Relaxed structures: FePd3

In FePd3, one Fe atom in 6 was replaced by Cu, Mo or Ru. All runs used one cell of 24 atoms, in which the atoms and the lattice relaxed.

Cu substituting for Fe in FePd3 (P63/mmc), 1 in 6, spin-polarized, relaxed in r2SCAN:
{"group": "R32", "cell": {"a": 9.501, "c": 13.235}, "sites": [["Cu", "3b", 0, 0, 0.5], ["Fe", "6c", 0, 0, 0.1669], ["Fe", "9d", 0, 0.3323, 0], ["Pd", "9d", 0, 0.8358, 0], ["Pd", "9e", 0, 0.498, 0.5], ["Pd", "18f", 0.0003, 0.8359, 0.6673], ["Pd", "18f", 0.0008, 0.4982, 0.8335]]}

Cu substituting for Fe in FePd3 (P63/mmc), 1 in 6, spin-polarized, relaxed in PBEsol:
{"group": "R32", "cell": {"a": 9.401, "c": 13.159}, "sites": [["Cu", "3b", 0, 0, 0.5], ["Fe", "6c", 0, 0, 0.1674], ["Fe", "9d", 0, 0.3331, 0], ["Pd", "9d", 0, 0.8355, 0], ["Pd", "9e", 0, 0.4983, 0.5], ["Pd", "18f", 0.0003, 0.8354, 0.6673], ["Pd", "18f", 0.001, 0.4985, 0.8335]]}

Mo substituting for Fe in FePd3 (P63/mmc), 1 in 6, spin-polarized, relaxed in r2SCAN:
{"group": "R32", "cell": {"a": 9.55, "c": 13.203}, "sites": [["Fe", "6c", 0, 0, 0.1649], ["Fe", "9d", 0, 0.3321, 0], ["Mo", "3b", 0, 0, 0.5], ["Pd", "9d", 0, 0.8357, 0], ["Pd", "9e", 0, 0.4974, 0.5], ["Pd", "18f", 0, 0.8357, 0.3333], ["Pd", "18f", 0.0009, 0.4984, 0.1665]]}

Mo substituting for Fe in FePd3 (P63/mmc), 1 in 6, spin-polarized, relaxed in PBEsol:
{"group": "R32", "cell": {"a": 9.451, "c": 13.143}, "sites": [["Fe", "6c", 0, 0, 0.1653], ["Fe", "9d", 0, 0.3323, 0], ["Mo", "3b", 0, 0, 0.5], ["Pd", "9d", 0, 0.8357, 0], ["Pd", "9e", 0, 0.4978, 0.5], ["Pd", "18f", 0.0001, 0.4978, 0.1664], ["Pd", "18f", 0.0002, 0.8354, 0.6665]]}

Ru substituting for Fe in FePd3 (P63/mmc), 1 in 6, spin-polarized, relaxed in r2SCAN:
{"group": "R32", "cell": {"a": 9.535, "c": 13.251}, "sites": [["Fe", "6c", 0, 0, 0.3343], ["Fe", "9e", 0, 0.3333, 0.5], ["Pd", "9d", 0, 0.4971, 0], ["Pd", "9e", 0, 0.8355, 0.5], ["Pd", "18f", 0.0003, 0.4983, 0.3326], ["Pd", "18f", 0.0009, 0.8358, 0.8317], ["Ru", "3a", 0, 0, 0]]}

Ru substituting for Fe in FePd3 (P63/mmc), 1 in 6, spin-polarized, relaxed in PBEsol:
{"group": "R32", "cell": {"a": 9.426, "c": 13.187}, "sites": [["Fe", "6c", 0, 0, 0.3347], ["Fe", "9e", 0, 0.3329, 0.5], ["Pd", "9d", 0, 0.4975, 0], ["Pd", "9e", 0, 0.8353, 0.5], ["Pd", "18f", 0.0001, 0.4983, 0.3331], ["Pd", "18f", 0.0002, 0.8356, 0.832], ["Ru", "3a", 0, 0, 0]]}
